Relaxed structures: Zr4Nb4Al3Ga

In Zr4Nb4Al3Ga, every Nb atom was replaced by V, Mo, Ta or W. Each began in the structure of Zr4Nb4Al3Ga, and the atoms and the lattice relaxed within its symmetry.

Zr4Nb4Al3Ga (Amm2), relaxed in PBEsol (our DFT code):
{"group": "Amm2", "cell": {"a": 5.446, "b": 5.446, "c": 15.231}, "sites": [["Al", "2a", 0, 0, 0.3667], ["Al", "2b", 0.5, 0, 0.1338], ["Al", "2b", 0.5, 0, 0.8666], ["Ga", "2a", 0, 0, 0.6335], ["Nb", "8f", 0.2502, 0.2498, 0.0003], ["Zr", "2a", 0, 0, 0.1782], ["Zr", "2a", 0, 0, 0.8204], ["Zr", "2b", 0.5, 0, 0.3213], ["Zr", "2b", 0.5, 0, 0.6781]]}

Zr4Nb4Al3Ga (Amm2), relaxed in SOGGA11 (VASP):
{"group": "Amm2", "cell": {"a": 5.506, "b": 5.507, "c": 15.476}, "sites": [["Al", "2a", 0, 0, 0.6325], ["Al", "2b", 0.5, 0, 0.133], ["Al", "2b", 0.5, 0, 0.8671], ["Ga", "2a", 0, 0, 0.3664], ["Nb", "8f", 0.2507, 0.2493, 0.0001], ["Zr", "2a", 0, 0, 0.1786], ["Zr", "2a", 0, 0, 0.8215], ["Zr", "2b", 0.5, 0, 0.3216], ["Zr", "2b", 0.5, 0, 0.679]]}

Zr4Nb4Al3Ga (Amm2), relaxed in HSE06 (our DFT code):
{"group": "Amm2", "cell": {"a": 5.475, "b": 5.474, "c": 15.343}, "sites": [["Al", "2a", 0, 0, 0.3677], ["Al", "2b", 0.5, 0, 0.133], ["Al", "2b", 0.5, 0, 0.8675], ["Ga", "2a", 0, 0, 0.6327], ["Nb", "8f", 0.2504, 0.2496, 0.0002], ["Zr", "2a", 0, 0, 0.178], ["Zr", "2a", 0, 0, 0.8211], ["Zr", "2b", 0.5, 0, 0.3214], ["Zr", "2b", 0.5, 0, 0.6781]]}

Zr4Nb4Al3Ga (Amm2), relaxed in HSE12+SOC (our DFT code):
{"group": "Amm2", "cell": {"a": 5.471, "b": 5.47, "c": 15.342}, "sites": [["Al", "2a", 0, 0, 0.3679], ["Al", "2b", 0.5, 0, 0.1327], ["Al", "2b", 0.5, 0, 0.8678], ["Ga", "2a", 0, 0, 0.6324], ["Nb", "8f", 0.2504, 0.2497, 0.0001], ["Zr", "2a", 0, 0, 0.178], ["Zr", "2a", 0, 0, 0.8212], ["Zr", "2b", 0.5, 0, 0.3215], ["Zr", "2b", 0.5, 0, 0.678]]}

Zr4V4Al3Ga (Amm2), relaxed in SOGGA11 (VASP):
{"group": "Amm2", "cell": {"a": 5.391, "b": 5.392, "c": 15.078}, "sites": [["Al", "2a", 0, 0, 0.6266], ["Al", "2b", 0.5, 0, 0.1267], ["Al", "2b", 0.5, 0, 0.8731], ["Ga", "2a", 0, 0, 0.3731], ["V", "8f", 0.2507, 0.2493, 0.9999], ["Zr", "2a", 0, 0, 0.177], ["Zr", "2a", 0, 0, 0.8231], ["Zr", "2b", 0.5, 0, 0.3234], ["Zr", "2b", 0.5, 0, 0.6774]]}

Zr4V4Al3Ga (Amm2), relaxed in r2SCAN (our DFT code):
{"group": "Amm2", "cell": {"a": 5.299, "b": 5.299, "c": 14.999}, "sites": [["Al", "2a", 0, 0, 0.6245], ["Al", "2b", 0.5, 0, 0.1241], ["Al", "2b", 0.5, 0, 0.8755], ["Ga", "2a", 0, 0, 0.3752], ["V", "8f", 0.2501, 0.25, 0.4996], ["Zr", "2a", 0, 0, 0.1789], ["Zr", "2a", 0, 0, 0.8222], ["Zr", "2b", 0.5, 0, 0.3224], ["Zr", "2b", 0.5, 0, 0.6787]]}

Zr4V4Al3Ga (Amm2), relaxed in HSE12+SOC (our DFT code):
{"group": "Amm2", "cell": {"a": 5.262, "b": 5.262, "c": 15.02}, "sites": [["Al", "2a", 0, 0, 0.623], ["Al", "2b", 0.5, 0, 0.1225], ["Al", "2b", 0.5, 0, 0.8769], ["Ga", "2a", 0, 0, 0.3765], ["V", "8f", 0.2504, 0.25, 0.9997], ["Zr", "2a", 0, 0, 0.1788], ["Zr", "2a", 0, 0, 0.8223], ["Zr", "2b", 0.5, 0, 0.3227], ["Zr", "2b", 0.5, 0, 0.6786]]}

Zr4Mo4Al3Ga (Amm2), relaxed in SOGGA11 (VASP):
{"group": "Amm2", "cell": {"a": 5.428, "b": 5.432, "c": 14.927}, "sites": [["Al", "2a", 0, 0, 0.6305], ["Al", "2b", 0.5, 0, 0.1306], ["Al", "2b", 0.5, 0, 0.8699], ["Ga", "2a", 0, 0, 0.3681], ["Mo", "8f", 0.2497, 0.2499, 0.5002], ["Zr", "2a", 0, 0, 0.1743], ["Zr", "2a", 0, 0, 0.8253], ["Zr", "2b", 0.5, 0, 0.3256], ["Zr", "2b", 0.5, 0, 0.675]]}

Zr4Mo4Al3Ga (Amm2), relaxed in HSE12+SOC (our DFT code):
{"group": "Amm2", "cell": {"a": 5.376, "b": 5.377, "c": 14.847}, "sites": [["Al", "2a", 0, 0, 0.6297], ["Al", "2b", 0.5, 0, 0.1299], ["Al", "2b", 0.5, 0, 0.8702], ["Ga", "2a", 0, 0, 0.3696], ["Mo", "8f", 0.2498, 0.25, 0.9999], ["Zr", "2a", 0, 0, 0.1763], ["Zr", "2a", 0, 0, 0.824], ["Zr", "2b", 0.5, 0, 0.3242], ["Zr", "2b", 0.5, 0, 0.6763]]}

Zr4Ta4Al3Ga (Amm2), relaxed in SOGGA11 (VASP):
{"group": "Amm2", "cell": {"a": 5.582, "b": 5.581, "c": 15.339}, "sites": [["Al", "2a", 0, 0, 0.3664], ["Al", "2b", 0.5, 0, 0.1339], ["Al", "2b", 0.5, 0, 0.866], ["Ga", "2a", 0, 0, 0.6348], ["Ta", "8f", 0.2505, 0.2494, 0.9999], ["Zr", "2a", 0, 0, 0.1754], ["Zr", "2a", 0, 0, 0.8244], ["Zr", "2b", 0.5, 0, 0.3244], ["Zr", "2b", 0.5, 0, 0.6752]]}

Zr4Ta4Al3Ga (Amm2), relaxed in r2SCAN (our DFT code):
{"group": "Amm2", "cell": {"a": 5.514, "b": 5.514, "c": 15.247}, "sites": [["Al", "2a", 0, 0, 0.3677], ["Al", "2b", 0.5, 0, 0.1327], ["Al", "2b", 0.5, 0, 0.8675], ["Ga", "2a", 0, 0, 0.633], ["Ta", "8f", 0.2502, 0.2498, 0.0002], ["Zr", "2a", 0, 0, 0.1764], ["Zr", "2a", 0, 0, 0.8226], ["Zr", "2b", 0.5, 0, 0.3232], ["Zr", "2b", 0.5, 0, 0.6763]]}

Zr4Ta4Al3Ga (Amm2), relaxed in HSE12+SOC (our DFT code):
{"group": "Amm2", "cell": {"a": 5.512, "b": 5.511, "c": 15.226}, "sites": [["Al", "2a", 0, 0, 0.3679], ["Al", "2b", 0.5, 0, 0.1325], ["Al", "2b", 0.5, 0, 0.868], ["Ga", "2a", 0, 0, 0.6326], ["Ta", "8f", 0.2503, 0.2498, 0], ["Zr", "2a", 0, 0, 0.1762], ["Zr", "2a", 0, 0, 0.823], ["Zr", "2b", 0.5, 0, 0.3236], ["Zr", "2b", 0.5, 0, 0.6761]]}

Zr4W4Al3Ga (Amm2), relaxed in SOGGA11 (VASP):
{"group": "Amm2", "cell": {"a": 5.464, "b": 5.466, "c": 14.922}, "sites": [["Al", "2a", 0, 0, 0.6317], ["Al", "2b", 0.5, 0, 0.1323], ["Al", "2b", 0.5, 0, 0.8682], ["Ga", "2a", 0, 0, 0.3668], ["W", "8f", 0.2503, 0.2496, 0.0002], ["Zr", "2a", 0, 0, 0.1731], ["Zr", "2a", 0, 0, 0.8266], ["Zr", "2b", 0.5, 0, 0.327], ["Zr", "2b", 0.5, 0, 0.6734]]}

Zr4W4Al3Ga (Amm2), relaxed in r2SCAN (our DFT code):
{"group": "Amm2", "cell": {"a": 5.416, "b": 5.417, "c": 14.852}, "sites": [["Al", "2a", 0, 0, 0.631], ["Al", "2b", 0.5, 0, 0.1313], ["Al", "2b", 0.5, 0, 0.8689], ["Ga", "2a", 0, 0, 0.3679], ["W", "8f", 0.25, 0.2499, 0], ["Zr", "2a", 0, 0, 0.175], ["Zr", "2a", 0, 0, 0.8255], ["Zr", "2b", 0.5, 0, 0.3257], ["Zr", "2b", 0.5, 0, 0.6748]]}

Zr4W4Al3Ga (Amm2), relaxed in HSE06 (our DFT code):
{"group": "Amm2", "cell": {"a": 5.405, "b": 5.406, "c": 14.815}, "sites": [["Al", "2a", 0, 0, 0.6312], ["Al", "2b", 0.5, 0, 0.1315], ["Al", "2b", 0.5, 0, 0.8686], ["Ga", "2a", 0, 0, 0.3679], ["W", "8f", 0.2502, 0.2498, 0], ["Zr", "2a", 0, 0, 0.1748], ["Zr", "2a", 0, 0, 0.8256], ["Zr", "2b", 0.5, 0, 0.3258], ["Zr", "2b", 0.5, 0, 0.6746]]}

Zr4W4Al3Ga (Amm2), relaxed in HSE12+SOC (our DFT code):
{"group": "Amm2", "cell": {"a": 5.406, "b": 5.406, "c": 14.803}, "sites": [["Al", "2a", 0, 0, 0.6308], ["Al", "2b", 0.5, 0, 0.1312], ["Al", "2b", 0.5, 0, 0.8689], ["Ga", "2a", 0, 0, 0.3683], ["W", "8f", 0.2502, 0.2498, 0], ["Zr", "2a", 0, 0, 0.1748], ["Zr", "2a", 0, 0, 0.8255], ["Zr", "2b", 0.5, 0, 0.3257], ["Zr", "2b", 0.5, 0, 0.6747]]}

Zr4W4Al3Ga (Amm2), held on the lattice of Zr4Nb4Al3Ga, relaxed in PBEsol (our DFT code):
{"group": "Amm2", "cell": {"a": 5.446, "b": 5.446, "c": 15.231}, "sites": [["Al", "2a", 0, 0, 0.3699], ["Al", "2b", 0.5, 0, 0.1303], ["Al", "2b", 0.5, 0, 0.8697], ["Ga", "2a", 0, 0, 0.6311], ["W", "8f", 0.2499, 0.2499, 0.0001], ["Zr", "2a", 0, 0, 0.1745], ["Zr", "2a", 0, 0, 0.8248], ["Zr", "2b", 0.5, 0, 0.325], ["Zr", "2b", 0.5, 0, 0.6743]]}

Zr4W4Al3Ga (Amm2), held on the lattice of Zr4Nb4Al3Ga, relaxed in SOGGA11 (VASP):
{"group": "Amm2", "cell": {"a": 5.507, "b": 5.508, "c": 15.47}, "sites": [["Al", "2a", 0, 0, 0.6295], ["Al", "2b", 0.5, 0, 0.1302], ["Al", "2b", 0.5, 0, 0.8702], ["Ga", "2a", 0, 0, 0.3691], ["W", "8f", 0.2505, 0.2493, 0.0003], ["Zr", "2a", 0, 0, 0.1737], ["Zr", "2a", 0, 0, 0.8256], ["Zr", "2b", 0.5, 0, 0.326], ["Zr", "2b", 0.5, 0, 0.6746]]}

Zr4W4Al3Ga (Amm2), held on the lattice of Zr4Nb4Al3Ga, relaxed in r2SCAN (our DFT code):
{"group": "Amm2", "cell": {"a": 5.491, "b": 5.49, "c": 15.374}, "sites": [["Al", "2a", 0, 0, 0.3711], ["Al", "2b", 0.5, 0, 0.1291], ["Al", "2b", 0.5, 0, 0.8708], ["Ga", "2a", 0, 0, 0.6301], ["W", "8f", 0.25, 0.2499, 0], ["Zr", "2a", 0, 0, 0.1746], ["Zr", "2a", 0, 0, 0.8251], ["Zr", "2b", 0.5, 0, 0.3247], ["Zr", "2b", 0.5, 0, 0.6744]]}

Zr4W4Al3Ga (Amm2), held on the lattice of Zr4Nb4Al3Ga, relaxed in HSE12+SOC (our DFT code):
{"group": "Amm2", "cell": {"a": 5.473, "b": 5.472, "c": 15.337}, "sites": [["Al", "2a", 0, 0, 0.3714], ["Al", "2b", 0.5, 0, 0.129], ["Al", "2b", 0.5, 0, 0.8709], ["Ga", "2a", 0, 0, 0.6296], ["W", "8f", 0.2503, 0.2497, 0], ["Zr", "2a", 0, 0, 0.1751], ["Zr", "2a", 0, 0, 0.8248], ["Zr", "2b", 0.5, 0, 0.3244], ["Zr", "2b", 0.5, 0, 0.6748]]}
